Computed properties of Sr2Ru4Si3Ge (Amm2)

Sr2Ru4Si3Ge was derived from SrRu2Ge2 (I4/mmm) by replacing 75% of the Ge by Si in an ordered pattern.

How was it computed?
The geometry is from r2SCAN (our DFT code, 500 eV cutoff) under symmetry constraints. Values from the hybrid HISS (our DFT code) and PBEsol (our DFT code) follow a separate relaxation.

Computing times, on virtual CPUs of a shared AMD EPYC server
Method | k-points | One run
r2SCAN (our DFT code) | 7×7×6 | 2.2 min on 1 CPU
PBEsol (our DFT code) | 7×7×6 | 1.7 min on 1 CPU
HISS (our DFT code) | 7×7×6 | 2 min on 8 CPUs
One run is the wall time to compute the 10-atom cell from scratch, at fixed geometry with those k-points, plus any analysis of its bands, orbitals and charges, which differs between methods.

HISS tends to make a metal's bands too wide and its moments too large, so a GGA is often nearer to measurement. HISS is a doubly range-separated hybrid on PBE, with exact exchange only at middle range. The density of states is a broadened average over interpolated bands, and can be 20% or more from the value at the Fermi level itself.

Where are the atoms?
Orthorhombic, Amm2 (No. 38), with a = 6.026 Å, b = 6.025 Å, c = 10.234 Å
Si 2b (1/2, 0, 0.8523), 2a (0, 0, 0.3491), 2b (1/2, 0, 0.1533)
Ge 2a (0, 0, 0.6369)
Sr 2a (0, 0, 0.0003), 2b (1/2, 0, 0.5002)
Ru 8f (0.252, 0.250, 0.2520)

What does the calculation predict?
Formation energy (eV/atom): r2SCAN gives −0.695, PBEsol gives −0.638
Volume per atom (Å³): r2SCAN gives 18.58, HISS gives 18.41, PBEsol gives 17.98
Bulk modulus (GPa): PBEsol gives 92
Density of states within 0.4 eV of E_F (states/eV per atom): r2SCAN gives 0.39, HISS gives 0.16, PBEsol gives 0.44
Shear modulus (GPa): PBEsol gives 66
Debye temperature from elasticity (K): PBEsol gives 390

It has no band gap in r2SCAN, and the states at the Fermi level are mainly Ru d and Si p. It has none in HISS either. VdW-DF2 in the program VASP disagrees on the volume per atom, giving 20.38 Å³.

What is known of its stability?
At 0 K, r2SCAN finds no imaginary vibration at the zone centre. Its r2SCAN energy of mixing from SrRu2Ge2 and SrRu2Si2 in the I4/mmm structure is −4 meV/atom.